Relaxed structures: SnSi2O6

In SnSi2O6, every Sn atom was replaced by Ti, Ge, Zr or Hf. Each began in the structure of SnSi2O6, and the atoms and the lattice relaxed within its symmetry.

ZrSi2O6 (C222), unstable to distortion according to a learned potential, relaxed in LDA (VASP):
{"group": "C222", "cell": {"a": 5.156, "b": 9.865, "c": 5.983}, "sites": [["O", "4g", 0, 0.2243, 0], ["O", "8l", 0.2069, 0.3823, 0.3115], ["Si", "4k", 0.25, 0.25, 0.156], ["Zr", "2c", 0, 0.5, 0.5]]}

GeSi2O6 (C222), held on the lattice of SnSi2O6, relaxed in LDA (VASP):
{"group": "C222", "cell": {"a": 5.182, "b": 9.476, "c": 5.846}, "sites": [["Ge", "2c", 0, 0.5, 0.5], ["O", "4g", 0, 0.2201, 0], ["O", "8l", 0.1893, 0.3887, 0.3265], ["Si", "4k", 0.25, 0.25, 0.1651]]}
